Relaxed structures: BaAl2ZrO6

In BaAl2ZrO6, every Ba atom was replaced by Ca, Sr or Pb. Each began in the structure of BaAl2ZrO6, and the atoms and the lattice relaxed within its symmetry.

SrAl2ZrO6 (R32), held on the lattice of BaAl2ZrO6, relaxed in PBE (VASP):
{"group": "R32", "cell": {"a": 5.401, "c": 13.313}, "sites": [["Al", "6c", 0, 0, 0.2557], ["O", "9d", 0, 0.4477, 0], ["O", "9e", 0, 0.6155, 0.5], ["Sr", "3a", 0, 0, 0], ["Zr", "3b", 0, 0, 0.5]]}
